Relaxed structures: HfSiC2

Films of HfSiC2 with (11-20) faces were cut to different thicknesses. Each has the bulk's composition, and bare surfaces. Indices refer to the conventional cell of the ordered crystal (P63mc). The in-plane lattice was held at the bulk's, and all atoms relaxed.

The (11-20) surface of HfSiC2 (P63mc), 5.0 Å film, relaxed in PBEsol (VASP):
24
Lattice="10.7162 0 0 0 5.7936 0 0 0 16.345" pbc="T T F"
C 7.943 0.949 6.412
Hf 3.231 2.853 6.354
Hf 8.589 2.94 6.354
C 2.584 4.845 6.412
C 5.355 2.773 6.661
C 10.713 3.021 6.661
Si 6.21 1.161 6.863
Si 0.852 4.633 6.863
Hf 3.319 0.02 8.172
C 0.205 0.1 8.172
Si 0.651 2.03 8.172
C 2.556 2.034 8.172
Si 6.009 3.764 8.172
C 7.914 3.76 8.172
C 5.563 5.693 8.172
Hf 8.678 5.773 8.172
Si 6.21 1.161 9.482
Si 0.852 4.633 9.482
C 5.355 2.773 9.684
C 10.713 3.021 9.684
C 7.943 0.949 9.933
C 2.584 4.845 9.933
Hf 3.231 2.853 9.991
Hf 8.589 2.94 9.991

The (11-20) surface of HfSiC2 (P63mc), 6.7 Å film, relaxed in PBEsol (VASP):
32
Lattice="10.7162 0 0 0 5.7936 0 0 0 18.0175" pbc="T T F"
Hf 3.261 2.784 6.329
Hf 8.619 3.009 6.329
C 7.897 1.074 6.425
C 2.539 4.72 6.425
C 5.313 2.874 6.789
C 10.671 2.92 6.789
Si 6.199 1.276 6.987
Si 0.841 4.517 6.987
Hf 8.676 0.085 8.145
Si 0.698 1.868 8.141
C 2.567 1.885 8.078
Si 6.056 3.926 8.141
C 7.925 3.909 8.078
Hf 3.318 5.708 8.145
C 5.554 0.032 8.211
C 0.196 5.761 8.211
C 0.196 2.865 9.807
C 5.554 2.929 9.807
Si 6.056 1.029 9.876
C 7.925 1.012 9.939
Hf 3.318 2.812 9.872
Hf 8.676 2.982 9.872
Si 0.698 4.765 9.876
C 2.567 4.782 9.939
Si 0.841 1.62 11.031
Si 6.199 4.173 11.031
C 10.671 0.023 11.229
C 5.313 5.771 11.229
C 2.539 1.823 11.592
C 7.897 3.971 11.592
Hf 8.619 0.113 11.688
Hf 3.261 5.681 11.688

The (11-20) surface of HfSiC2 (P63mc), 8.4 Å film, relaxed in PBEsol (VASP):
40
Lattice="10.7162 0 0 0 5.7936 0 0 0 19.69" pbc="T T F"
Hf 3.264 2.719 6.323
Hf 8.622 3.074 6.323
C 7.77 1.197 6.368
C 2.412 4.596 6.368
C 10.588 2.77 6.912
C 5.23 3.024 6.912
Si 6.123 1.41 7.033
Si 0.765 4.384 7.033
Hf 8.688 0.195 8.045
Hf 3.33 5.598 8.045
C 2.591 1.772 8.067
C 7.95 4.021 8.067
Si 0.74 1.764 8.244
Si 6.098 4.03 8.244
C 5.538 0.136 8.283
C 0.18 5.657 8.283
Si 6.138 1.137 9.845
C 8.011 1.101 9.845
C 0.292 2.73 9.845
Hf 3.402 2.717 9.845
C 5.65 3.064 9.845
Hf 8.76 3.076 9.845
Si 0.78 4.657 9.845
C 2.653 4.693 9.845
C 5.538 0.136 11.407
Si 0.74 1.764 11.445
Si 6.098 4.03 11.445
C 0.18 5.657 11.407
Hf 8.688 0.195 11.645
C 2.591 1.772 11.623
C 7.95 4.021 11.623
Hf 3.33 5.598 11.645
Si 6.123 1.41 12.657
Si 0.765 4.384 12.657
C 10.588 2.77 12.778
C 5.23 3.024 12.778
C 7.77 1.197 13.322
C 2.412 4.596 13.322
Hf 3.264 2.719 13.367
Hf 8.622 3.074 13.367
